Relaxed structures: MgAl2GeO6

Films of MgAl2GeO6 were cut with (001), (010), (100) or (110) faces. Each has the bulk's composition, and bare surfaces. Indices refer to the conventional cell of the ordered crystal (C2/c). The in-plane lattice was held at the bulk's, and all atoms relaxed.

The (001) surface of MgAl2GeO6 (C2/c), 10.0 Å film, relaxed in PBEsol:
40
Lattice="6.725 0 0 -1.021 6.647 0 0 0 22.8656" pbc="T T F"
O 4.687 4.225 6.86
O 0.781 5.674 6.856
O 4.396 1.294 7.158
O 1.989 1.883 7.333
Ge 2.876 0.297 7.426
Al 3.663 2.945 7.454
Al -0.747 5.066 7.717
Mg 0.101 1.724 8
O 5.552 6.496 8.693
O -0.312 3.633 8.794
O 3.278 3.4 9.126
O 2.194 6.432 9.122
Al 2.835 4.927 9.907
Mg 2.937 1.595 10.031
O 0.9 1.7 10.125
Al 6.363 0.288 10.429
Ge 0.103 3.267 10.481
O 5.205 1.75 10.736
O 1.519 4.297 10.927
O 4.163 5.573 10.888
O 3.091 1.075 11.939
O -0.574 6.446 11.978
O 6.13 3.623 12.13
Ge 4.507 2.106 12.384
Al 4.973 5.085 12.437
O 3.71 3.672 12.74
Mg 1.673 3.778 12.835
Al 1.776 0.445 12.958
O 1.332 1.972 13.74
O 1.395 5.588 13.743
O 4.923 1.739 14.071
O 4.763 5.523 14.172
Mg 4.509 3.648 14.865
Al 5.357 0.306 15.149
Al 0.947 2.427 15.411
Ge 1.735 5.076 15.44
O 2.621 3.489 15.533
O 0.214 4.078 15.708
O -0.077 1.148 16.005
O 2.809 6.345 16.009

The (010) surface of MgAl2GeO6 (C2/c), 10.2 Å film, relaxed in PBEsol:
40
Lattice="8.1349 0 0 -1.2451 5.4081 0 0 0 21.9296" pbc="T T F"
O 6.992 0.073 6.653
O 0.52 2.631 6.653
O 4.048 3.173 6.657
O 2.22 4.94 6.657
Al 2.264 3.19 6.944
Al 4.003 4.922 6.944
Mg -0.934 4.056 7.214
Ge -0.311 1.352 7.624
O 0.805 0.218 8.387
O 6.707 2.486 8.387
O 5.057 0.194 8.612
O 2.456 2.51 8.612
Ge 3.756 1.352 8.988
Mg 3.134 4.056 10.049
O 2.957 0.233 10.155
O 4.555 2.471 10.155
Al 6.375 2.917 10.166
Al -0.108 5.195 10.166
O 0.144 3.446 10.317
O 6.123 4.666 10.317
O 0.767 0.742 11.612
O 6.746 1.962 11.612
Al 6.997 0.213 11.763
Al 0.515 2.491 11.763
O 2.335 2.937 11.774
O 3.933 5.175 11.774
Mg 3.756 1.352 11.881
Ge 3.134 4.056 12.941
O 4.434 2.898 13.317
O 1.833 5.214 13.317
O 0.183 2.922 13.543
O 6.084 5.19 13.543
Ge -0.934 4.056 14.306
Mg -0.311 1.352 14.716
Al 2.886 0.486 14.985
Al 4.626 2.218 14.985
O 4.67 0.468 15.273
O 2.842 2.236 15.273
O 6.37 2.777 15.276
O -0.103 5.335 15.276

The (100) surface of MgAl2GeO6 (C2/c), 7.9 Å film, relaxed in PBEsol:
40
Lattice="5.5496 0 0 0 10.207 0 0 0 19.0683" pbc="T T F"
O 3.85 0.461 5.983
O 1.076 9.746 5.983
Al 2.228 0.707 6.447
Al 5.003 9.5 6.447
O 1.759 2.461 6.464
O 5.119 4.515 6.548
O 2.344 5.692 6.548
O 4.534 7.746 6.464
Mg 3.21 3.933 7.078
Mg 0.435 6.274 7.078
Ge 0.441 3.246 7.361
Ge 3.216 6.961 7.361
O 4.549 2.466 8.054
O 1.775 7.741 8.054
O 2.433 0.406 8.301
O 5.208 9.801 8.301
O 1.549 3.983 8.564
O 4.323 6.224 8.564
Al 4.087 0.895 8.755
Al 1.312 9.312 8.755
Al 1.5 4.208 10.314
Al 4.275 5.999 10.314
O 4.038 1.12 10.505
O 1.263 9.087 10.505
O 3.154 4.698 10.768
O 0.379 5.509 10.768
O 1.037 2.637 11.015
O 3.812 7.57 11.015
Ge 5.145 1.857 11.707
Ge 2.371 8.35 11.707
Mg 2.377 1.171 11.99
Mg 5.152 9.036 11.99
O 0.468 0.589 12.52
O 3.243 9.618 12.52
O 3.827 2.643 12.605
Al 3.359 4.396 12.621
Al 0.584 5.811 12.621
O 1.053 7.564 12.605
O 1.736 4.642 13.085
O 4.511 5.565 13.085

The (110) surface of MgAl2GeO6 (C2/c), 12.5 Å film, relaxed in PBEsol:
40
Lattice="5.5496 0 0 -1.8622 6.462 0 0 0 24.848" pbc="T T F"
O 3.349 5.779 6.401
Mg 4.474 0.922 6.947
O 3.105 2.669 6.959
Al 3.328 4.448 7.43
O 2.785 0.256 7.878
Ge 2.162 1.853 8.235
O 0.388 1.824 8.355
O -0.792 4.26 8.466
O 2.099 4.524 8.765
Al 0.52 5.314 8.976
Al -0.53 2.793 9.618
O 3.153 2.416 9.702
O 1.908 0.062 10.265
Al 2.243 3.855 10.525
O 0.481 3.918 10.555
O -0.449 1.556 11.109
Ge 0.469 0.031 11.249
O 2.822 5.392 11.291
Mg 3.221 0.853 11.747
O 2.413 2.811 12.072
O 1.311 0.387 12.776
Mg 0.503 2.346 13.101
Ge 3.256 3.167 13.599
O -0.959 4.269 13.557
O 4.173 1.643 13.739
O 1.382 5.743 14.293
Al -0.381 5.805 14.323
O 1.816 3.136 14.583
O 0.571 0.782 15.146
Al 4.254 0.405 15.23
Al 1.343 4.347 15.872
O -0.236 5.137 16.083
O 2.655 5.401 16.382
O 3.337 1.374 16.493
Ge 1.562 1.346 16.613
O 0.94 2.943 16.97
Al -1.466 5.212 17.418
O 0.619 0.529 17.889
Mg 4.8 2.276 17.901
O 4.063 3.881 18.447
